Ca2Ge2PAs3 (C2)

This crystal was built from Cd2Ge2PAs3 (C2) by replacing Cd by Ca.

Method
PBEsol: plane-wave DFT (our DFT code), gave the structure
HSE06: hybrid DFT (our DFT code), relaxed for itself
PET-OMAD-S: machine-learned potential, relaxed for itself

Computing times, on virtual CPUs of a shared AMD EPYC server
Method | k-points | One run
PBEsol (our DFT code) | 8×8×8 | 2.7 min on 1 CPU
r2SCAN (our DFT code) | 8×8×8 | 2.5 min on 1 CPU
B3PW91 (VASP) | 3×3×3 | not given
HSE06 (our DFT code) | 8×8×8 | 81 s on 16 CPUs
PET-OMAD-S | n/a | under 1 s on 1 CPU
One run is the wall time to compute the 8-atom cell from scratch, at fixed geometry with those k-points, plus any analysis of its bands, orbitals and charges, which differs between methods. Semilocal runs correct the energies, forces and stresses of B3PW91 (VASP) for a coarse k-mesh, and a single run's time leaves them out.

The cell's proportions changed by 60% as it relaxed. A machine-learned potential finds that this structure, once disturbed, distorts and gains at least 32 meV per atom. The formation energy's elemental references include orthorhombic P.

Properties
Property | PBEsol | HSE06 | PET-OMAD-S
Band gap (eV) | 0.31 | 1.21 | n/a
Formation energy (eV/atom) | −0.491 | −0.573 | −0.489
Volume per atom (Å³) | 24.14 | 25.11 | 24.40
Harmonic-mean hole mass (m_e) | n/a | 0.29 | n/a
Highest TO phonon at Γ (cm⁻¹) | 379 | n/a | 381

In PBEsol the gap is indirect; the valence edge is mainly As p and P p; the conduction edge is mainly As p, Ge s and Ca d. The hybrid B3PW91 in the program VASP disagrees on the band gap, giving 1.66 eV.

Stability
At 0 K, PBEsol finds no imaginary vibration at the zone centre, though r2SCAN in our DFT code finds it unstable against strain.

Structure
data_Ca2Ge2PAs3
_symmetry_space_group_name_H-M 'C2'
_symmetry_Int_Tables_number 5
_cell_length_a 10.52
_cell_length_b 6.855
_cell_length_c 6.866
_cell_angle_alpha 90
_cell_angle_beta 128.72
_cell_angle_gamma 90
loop_
_atom_site_label
_atom_site_fract_x
_atom_site_fract_y
_atom_site_fract_z
P1 0 0.6948 0.5
Ge1 0.1214 0.5121 0.3754
As1 0 0.3227 0
As2 0.2523 0.2644 0.693
Ca1 0.3853 0.4992 0.1414